Computed properties of SrAu2Ge2 (P4/nmm)

The starting structure is a calculated one from the Open Quantum Materials Database.

Method
r2SCAN: meta-GGA DFT (our DFT code), gave the structure
PBEsol: plane-wave DFT (our DFT code), relaxed for itself
PET-OMat-S: machine-learned potential, relaxed for itself

Computing times, on virtual CPUs of a shared AMD EPYC server
Method | k-points | One run
r2SCAN (our DFT code) | 7×7×3 | 66 s on 1 CPU
r2SCAN (VASP) | 7×7×3 | not given
PBEsol (our DFT code) | 7×7×3 | 46 s on 1 CPU
r2SCAN+SOC (our DFT code) | 7×7×3 | 97 s on 2 CPUs
OFR2 (VASP) | 7×7×3 | not given
HSE06 (our DFT code) | 7×7×3 | 1.7 min on 6 CPUs
HSE12s (our DFT code) | 7×7×3 | 1.7 min on 6 CPUs
PET-OMat-S | n/a | under 1 s on 1 CPU
One run is the wall time to compute the 10-atom cell from scratch, at fixed geometry with those k-points, plus any analysis of its bands, orbitals and charges, which differs between methods.

The density of states is a broadened average over interpolated bands, and can be 20% or more from the value at the Fermi level itself.

Structure
{"space_group": "P4/nmm (No. 129, origin choice 1)", "abc_angstrom": [4.483, 4.483, 10.708], "angles": [90, 90, 90], "sites": [["Ge", "2b", 0, 0, 0.5], ["Ge", "2c", 0, 0.5, 0.1316], ["Sr", "2c", 0.5, 0, 0.246], ["Au", "2a", 0, 0, 0], ["Au", "2c", 0, 0.5, 0.3688]]}

Stability
At 0 K, PBEsol finds no imaginary vibration at the zone centre.

Properties
Property | r2SCAN | PBEsol | PET-OMat-S
Formation energy (eV/atom) | −0.513 | −0.539 | −0.514
Volume per atom (Å³) | 21.52 | 21.04 | 22.26
Bulk modulus (GPa) | n/a | 83 | 68
Density of states at E_F (states/eV per atom) | 0.40 | 0.41 | n/a
Highest phonon at Γ (cm⁻¹) | n/a | 208 | 188

It has no band gap in r2SCAN. It has none in HSE06 or HSE12s either.

Experiment
A sample of this composition has been made, with a cell that fits I4/mmm (quoted by Zeiringer, 2015).